Relaxed structures: MoSTe

A second layer was laid on a sheet of MoSTe, in different stackings. The atoms and the in-plane lattice relaxed, and the threefold axis kept the layers from sliding.

A sheet of MoSTe, relaxed in PBE+D3(BJ) (GPAW):
3
Lattice="3.3215 0 0 -1.6607 2.8765 0 0 0 16.38" pbc="T T F"
Te 1.661 0.959 6.497
Mo 0 0 8.403
S 1.661 0.959 9.885

A sheet of MoSTe, two layers, parallel, Te over Mo, relaxed in PBE+D3(BJ) (GPAW):
6
Lattice="3.321 0 0 -1.6605 2.8761 0 0 0 22.7669" pbc="T T F"
Te 0 0 6.455
Mo 0 1.917 8.359
S 0 0 9.839
Te 0 1.917 12.935
Mo 1.661 0.959 14.84
S 0 1.917 16.32

A sheet of MoSTe, two layers, parallel, Te over S, relaxed in PBE+D3(BJ) (GPAW):
6
Lattice="3.3181 0 0 -1.6591 2.8736 0 0 0 23.4669" pbc="T T F"
Te 0 0 6.512
Mo 0 1.916 8.42
S 0 0 9.899
Te 0 0 13.572
Mo 0 1.916 15.481
S 0 0 16.963

A sheet of MoSTe, two layers, parallel, Te over a hollow, relaxed in PBE+D3(BJ) (GPAW):
6
Lattice="3.3202 0 0 -1.6601 2.8754 0 0 0 22.7669" pbc="T T F"
Te 0 0 6.514
Mo 0 1.917 8.421
S 0 0 9.901
Te 1.66 0.958 12.873
Mo 0 0 14.779
S 1.66 0.958 16.259

A sheet of MoSTe, two layers, turned 180°, Te over Mo, relaxed in PBE+D3(BJ) (GPAW):
6
Lattice="3.3169 0 0 -1.6585 2.8726 0 0 0 22.7669" pbc="T T F"
Te 0 0 6.475
Mo 0 1.915 8.381
S 0 0 9.865
Te 0 1.915 12.908
Mo 0 0 14.818
S 0 1.915 16.3
